Crystal record: CsAsO2 (Pbcm)

CsAsO2 was built from KAsO2 (Pbcm) by replacing K by Cs.

We optimised the atoms and lattice with plane-wave r2SCAN in VASP, keeping the symmetry. We then ran the hybrid HSE06 (VASP) on the result. For comparison we relaxed it with PBEsol (VASP) and the machine-learned potential MACE-MPA-0.

Computing times, on virtual CPUs of a shared server
Method | k-points | One run
r2SCAN (VASP) | 4×3×5 | not given
r2SCAN (GPAW) | 4×3×5 | 25 min on 8 CPUs
PBEsol (VASP) | 4×3×5 | not given
mBJ (VASP) | 4×3×5 | not given
HSE06 (VASP) | 2×2×3 | not given
MACE-MPA-0 | n/a | under 1 s on 1 CPU
One run is the wall time to compute the 16-atom cell from scratch, at fixed geometry with those k-points, plus any analysis of its bands, orbitals and charges, which differs between methods.

The crystal is orthorhombic, Pbcm (No. 57), with a = 7.776 Å, b = 8.310 Å, c = 5.607 Å. Its sites are O 4c (0.729, 1/4, 0), 4d (0.265, 0.027, 1/4); Cs 4d (0.355, 0.398, 1/4); As 4d (0.154, 0.852, 1/4). Cs has 8 O at 2.96 to 3.46 Å; As has 3 O at 1.70 to 1.87 Å.

Property | Method and value
Band gap (eV) | r2SCAN gives 4.23, HSE06 gives 5.13, PBEsol gives 3.76
Formation energy (eV/atom) | r2SCAN gives −1.656, PBEsol gives −1.559, MACE-MPA-0 gives −1.645
Volume per atom (Å³) | r2SCAN gives 22.64, PBEsol gives 22.15, MACE-MPA-0 gives 24.76
Bulk modulus (GPa) | MACE-MPA-0 gives 18
Harmonic-mean electron mass (m_e) | r2SCAN gives 3.548

In r2SCAN the gap is nearly direct; the valence edge is mainly O p; the conduction edge is mainly O p and As p. mBJ in the program VASP disagrees on the harmonic-mean electron mass, giving 0.982 m_e. Local-orbital PBE+D3 in the program CP2K disagrees on the harmonic-mean electron mass, giving 1.099 m_e.

At 0 K, MACE-MPA-0 finds no imaginary vibration in a supercell of 32 atoms.